Relaxed structures: KCl

Films of KCl with (110) faces were cut to different thicknesses. Each has the bulk's composition, and bare surfaces. The in-plane lattice was held at the bulk's, and all atoms relaxed.

The (110) surface of KCl (Pm-3m), 8.1 Å film, relaxed in PBE (VASP):
6
Lattice="3.8352 0 0 0 5.4238 0 0 0 18.4302" pbc="T T F"
Cl 1.918 0 6.508
K 0 2.712 6.578
K 0 0 9.215
Cl 1.918 2.712 9.215
Cl 1.918 0 11.922
K 0 2.712 11.852

The (110) surface of KCl (Pm-3m), 10.9 Å film, relaxed in PBE (VASP):
8
Lattice="3.8352 0 0 0 5.4238 0 0 0 21.1452" pbc="T T F"
Cl 1.918 0 6.503
K 0 2.712 6.582
K 0 0 9.189
Cl 1.918 2.712 9.217
Cl 1.918 0 11.928
K 0 2.712 11.956
K 0 0 14.563
Cl 1.918 2.712 14.643

The (110) surface of KCl (Pm-3m), 13.6 Å film, relaxed in PBE (VASP):
10
Lattice="3.8352 0 0 0 5.4238 0 0 0 23.8603" pbc="T T F"
Cl 1.918 0 6.499
K 0 2.712 6.579
K 0 0 9.192
Cl 1.918 2.712 9.211
Cl 1.918 0 11.93
K 0 2.712 11.93
Cl 1.918 2.712 14.649
K 0 0 14.668
K 0 2.712 17.282
Cl 1.918 0 17.361

The (110) surface of KCl (Pm-3m), 16.3 Å film, relaxed in PBE (VASP):
12
Lattice="3.8352 0 0 0 5.4238 0 0 0 26.5754" pbc="T T F"
Cl 1.918 0 6.503
K 0 2.712 6.581
K 0 0 9.193
Cl 1.918 2.712 9.214
Cl 1.918 0 11.928
K 0 2.712 11.935
K 0 0 14.641
Cl 1.918 2.712 14.647
Cl 1.918 0 17.361
K 0 2.712 17.383
K 0 0 19.995
Cl 1.918 2.712 20.073
